Crystal record: Ca2Pd4AgSb3 (P-4m2)

The starting structure is a calculated one from the Alexandria database (agm004530484).

Method
Structure relaxed by r2SCAN in the program VASP. Also run on that structure: the hybrid HSE06 (VASP). Relaxed separately: PBEsol (VASP) and the machine-learned potential MACE-MPA-0.

Computing times, on virtual CPUs of a shared Intel Xeon server
Method | k-points | One run
r2SCAN (VASP) | 7×7×3 | not given
r2SCAN (GPAW) | 7×7×3 | 11 min on 8 CPUs
PBEsol (VASP) | 7×7×3 | not given
r2SCAN+SOC (VASP) | 7×7×3 | not given
HSE06 (VASP) | 8×8×4 | not given
MACE-MPA-0 | n/a | under 1 s on 1 CPU
One run is the wall time to compute the 10-atom cell from scratch, at fixed geometry with those k-points, plus any analysis of its bands, orbitals and charges, which differs between methods. HSE06 (VASP) takes its exact exchange from every second k-point along each axis.

HSE06 tends to make a metal's bands too wide and its moments too large, so a GGA is often nearer to measurement. The density of states is a broadened average over interpolated bands, and can be 20% or more from the value at the Fermi level itself.

Structure
data_Ca2Pd4AgSb3
_symmetry_space_group_name_H-M 'P-4m2'
_symmetry_Int_Tables_number 115
_cell_length_a 4.499
_cell_length_b 4.499
_cell_length_c 10.809
_cell_angle_alpha 90
_cell_angle_beta 90
_cell_angle_gamma 90
loop_
_atom_site_label
_atom_site_fract_x
_atom_site_fract_y
_atom_site_fract_z
Ca1 0.5 0 0.2489
Pd1 0 0 0
Pd2 0.5 0.5 0
Pd3 0 0.5 0.3664
Ag1 0.5 0.5 0.5
Sb1 0 0 0.5
Sb2 0 0.5 0.1313

Stability
At 0 K, PBEsol finds no imaginary vibration at the zone centre.

Properties
Property | r2SCAN | PBEsol | MACE-MPA-0 | HSE06
Formation energy (eV/atom) | −0.718 | −0.668 | −0.668 | n/a
Bulk modulus (GPa) | n/a | 89 | 72 | n/a
Density of states within 0.4 eV of E_F (states/eV per atom) | 0.41 | 0.44 | n/a | 0.36